Relaxed structures: AgMnO4

Films of AgMnO4 with (010) faces were cut to different thicknesses. Each has the bulk's composition, and bare surfaces. The in-plane lattice was held at the bulk's, and all atoms relaxed.

AgMnO4 (P21/c), relaxed in r2SCAN:
{"group": "P2_1/c", "cell": {"a": 5.566, "b": 8.27, "c": 8.689, "beta": 126.12}, "sites": [["Ag", "4e", 0.0985, 0.0393, 0.3429], ["Mn", "4e", 0.3916, 0.6884, 0.6531], ["O", "4e", 0.1971, 0.6462, 0.089], ["O", "4e", 0.2301, 0.5612, 0.4825], ["O", "4e", 0.2816, 0.2264, 0.7881], ["O", "4e", 0.4214, 0.6152, 0.8368]]}

AgMnO4 (P21/c), relaxed in PBEsol:
{"group": "P2_1/c", "cell": {"a": 5.591, "b": 8.309, "c": 8.534, "beta": 125.73}, "sites": [["Ag", "4e", 0.1194, 0.0477, 0.3556], ["Mn", "4e", 0.3746, 0.6886, 0.6416], ["O", "4e", 0.1773, 0.6468, 0.0791], ["O", "4e", 0.216, 0.5632, 0.4662], ["O", "4e", 0.3021, 0.231, 0.7995], ["O", "4e", 0.4104, 0.6105, 0.8296]]}

AgMnO4 (P21/c), relaxed in HSE06:
{"group": "P2_1/c", "cell": {"a": 5.866, "b": 8.59, "c": 8.821, "beta": 125.55}, "sites": [["Ag", "4e", 0.1229, 0.0501, 0.357], ["Mn", "4e", 0.3648, 0.6929, 0.6379], ["O", "4e", 0.1812, 0.6513, 0.0805], ["O", "4e", 0.2167, 0.5761, 0.469], ["O", "4e", 0.3342, 0.2343, 0.8075], ["O", "4e", 0.3955, 0.6148, 0.813]]}

The (010) surface of AgMnO4 (P21/c), 4.2 Å film, relaxed in r2SCAN:
12
Lattice="5.5634 0.0651 0 -0.5247 7.0149 0 0 0 16.3572" pbc="T T F"
O 4.515 2.422 6.508
O 4.173 6.766 6.51
Ag 3.998 4.568 6.9
Mn 4.191 1.059 7.31
O 2.608 0.956 7.511
O 1.848 4.574 7.6
O 4.892 1.099 8.757
O 5.127 4.496 8.846
Mn 1.147 4.534 9.047
Ag 1.479 1.028 9.457
O 1.653 3.226 9.847
O 1.471 5.897 9.849

The (010) surface of AgMnO4 (P21/c), 4.2 Å film, relaxed in PBEsol:
12
Lattice="5.5931 0.0005 0 -0.608 6.9278 0 0 0 16.3572" pbc="T T F"
O 4.468 2.373 6.48
O 4.082 6.611 6.481
Ag 3.968 4.466 6.901
Mn 4.204 0.997 7.302
O 2.627 0.874 7.572
O 1.867 4.509 7.635
O 4.968 1.045 8.722
O 5.12 4.338 8.786
Mn 1.103 4.461 9.056
Ag 1.475 1.002 9.456
O 1.59 3.147 9.876
O 1.368 5.837 9.877

The (010) surface of AgMnO4 (P21/c), 4.2 Å film, relaxed in HSE06:
12
Lattice="5.8596 -0.0305 0 -0.675 7.1724 0 0 0 16.3572" pbc="T T F"
O 4.625 2.344 6.43
O 4.155 6.901 6.421
Ag 4.106 4.596 6.874
Mn 4.397 1.007 7.261
O 2.863 0.893 7.625
O 1.972 4.661 7.754
O 5.24 1.06 8.603
O -0.404 4.494 8.732
Mn 1.13 4.609 9.096
Ag 1.514 1.025 9.483
O 1.562 3.33 9.936
O 1.357 5.945 9.927

The (010) surface of AgMnO4 (P21/c), 8.3 Å film, relaxed in r2SCAN:
24
Lattice="5.5634 0.0651 0 -0.5247 7.0149 0 0 0 20.5095" pbc="T T F"
O 3.743 6.892 6.524
O 4.443 2.533 6.722
Ag 3.829 4.672 6.897
O 1.618 4.426 7.299
Mn 4.011 1.163 7.461
O 2.461 1.27 7.817
O 5.079 5.207 8.722
O 4.855 0.983 8.831
Mn 1.075 4.706 8.784
O 1.91 5.939 9.43
O 1.235 3.411 9.693
Ag 1.28 1.096 9.815
Ag 3.759 5.983 10.695
O 3.803 3.669 10.816
O 3.129 1.141 11.08
Mn 3.964 2.374 11.726
O 0.183 6.097 11.678
O -0.041 1.873 11.788
O 2.578 5.81 12.692
Mn 1.027 5.917 13.048
O 3.42 2.654 13.21
Ag 1.21 2.408 13.613
O 0.595 4.547 13.788
O 1.296 0.188 13.986

The (010) surface of AgMnO4 (P21/c), 8.3 Å film, relaxed in PBEsol:
24
Lattice="5.5931 0.0005 0 -0.608 6.9278 0 0 0 20.5095" pbc="T T F"
O 3.897 6.628 6.435
O 4.553 2.378 6.656
Ag 3.91 4.458 6.862
O 1.754 4.37 7.333
Mn 4.179 0.973 7.382
O 2.614 1.005 7.708
O 5.12 4.93 8.649
O 5.005 0.811 8.775
Mn 1.094 4.558 8.794
O 1.81 5.81 9.567
Ag 1.383 1.004 9.663
O 1.256 3.221 9.659
Ag 3.602 5.924 10.846
O 3.175 1.118 10.942
O 3.729 3.708 10.851
Mn 3.891 2.37 11.716
O -0.019 6.117 11.734
O -0.134 1.998 11.86
O 2.371 5.923 12.802
Mn 0.806 5.955 13.128
O 3.231 2.558 13.177
Ag 1.075 2.47 13.648
O 0.432 4.55 13.854
O 1.088 0.301 14.074

The (010) surface of AgMnO4 (P21/c), 12.5 Å film, relaxed in r2SCAN:
36
Lattice="5.5634 0.0651 0 -0.5247 7.0149 0 0 0 24.6617" pbc="T T F"
O 3.768 6.831 6.585
O 4.524 2.466 6.768
Ag 3.884 4.602 6.906
O 1.695 4.249 7.319
Mn 4.08 1.109 7.524
O 2.539 1.252 7.906
O 5.164 5.138 8.69
Mn 1.147 4.607 8.785
O 4.94 0.918 8.882
O 2.002 5.852 9.375
O 1.272 3.351 9.757
Ag 1.373 1.065 9.91
Ag 3.798 5.951 10.643
O 3.95 3.615 10.753
O 3.243 1.114 11.188
O 0.214 6.333 11.49
Mn 4.004 2.416 11.795
O -0.032 1.956 12.094
O 2.487 5.496 12.568
Mn 0.96 5.891 12.867
O 3.258 2.858 13.172
O 0.199 4.589 13.474
O 1.431 0.075 13.909
Ag 1.278 2.412 14.018
Ag 3.892 4.605 14.752
O 3.791 6.891 14.904
O 5.046 2.377 15.287
O 1.896 4.393 15.779
Mn 4.191 1.132 15.877
O 2.645 1.598 15.971
O 5.059 4.792 16.756
Mn 1.036 4.584 17.138
O 4.739 0.774 17.342
Ag 1.365 1.062 17.756
O 1.48 5.941 17.894
O 1.249 3.291 18.077

The (010) surface of AgMnO4 (P21/c), 12.5 Å film, relaxed in PBEsol:
36
Lattice="5.5931 0.0005 0 -0.608 6.9278 0 0 0 24.6617" pbc="T T F"
O 3.791 6.608 6.547
O 4.568 2.35 6.757
Ag 3.892 4.428 6.91
O 1.748 4.189 7.321
Mn 4.143 0.968 7.496
O 2.585 1.082 7.849
O -0.428 4.928 8.633
Mn 1.125 4.492 8.779
O 4.984 0.771 8.881
O 1.905 5.758 9.452
O 1.242 3.205 9.726
Ag 1.412 0.988 9.798
Ag 3.693 5.931 10.645
O 3.91 3.671 10.778
O 3.18 1.159 11.159
O 0.029 6.37 11.479
Mn 3.92 2.457 11.818
O -0.164 2.046 12.172
O 2.329 5.51 12.49
Mn 0.819 5.921 12.844
O 3.129 2.906 13.182
O 0.08 4.622 13.502
O 1.418 0.206 13.883
Ag 1.201 2.467 14.017
Ag 3.905 4.452 14.864
O 3.735 6.669 14.936
O 5.005 2.294 15.21
O 1.883 4.234 15.781
Mn 4.226 1.028 15.883
O 2.673 1.465 16.029
O 5.078 4.546 16.812
Mn 1.042 4.431 17.166
O 4.848 0.725 17.341
Ag 1.399 0.963 17.752
O 1.467 5.814 17.904
O 1.298 3.144 18.114

The (010) surface of AgMnO4 (P21/c), 12.5 Å film, relaxed in HSE06:
36
Lattice="5.8596 -0.0305 0 -0.675 7.1724 0 0 0 24.6617" pbc="T T F"
O 3.96 6.838 6.394
O 4.801 2.264 6.608
Ag 4.099 4.482 6.719
Mn 4.371 0.915 7.335
O 1.887 4.352 7.254
O 2.837 1.006 7.678
O -0.327 5.029 8.418
O 5.196 0.729 8.692
Mn 1.19 4.63 8.651
O 1.92 5.849 9.381
Ag 1.463 1.003 9.649
O 1.268 3.342 9.553
Ag 3.767 6.208 10.669
O 4.016 3.822 10.808
O 3.295 1.352 11.122
O -0.029 6.619 11.515
Mn 4.014 2.605 11.802
O 5.498 2.208 12.15
O 2.231 5.81 12.512
Mn 0.747 6.207 12.859
O 3.238 3.018 13.147
O 0.028 4.954 13.54
O 1.423 0.251 13.853
Ag 1.175 2.637 13.992
Ag 4.056 4.574 15.013
O 3.86 6.913 15.109
O 5.188 2.248 15.281
Mn 4.458 1.029 16.011
O 1.929 4.33 15.97
O 2.941 1.428 16.243
O -0.43 4.607 16.983
Mn 1.103 4.516 17.327
O 5.155 0.75 17.408
Ag 1.506 0.912 17.943
O 1.533 5.865 18.053
O 1.367 3.267 18.268
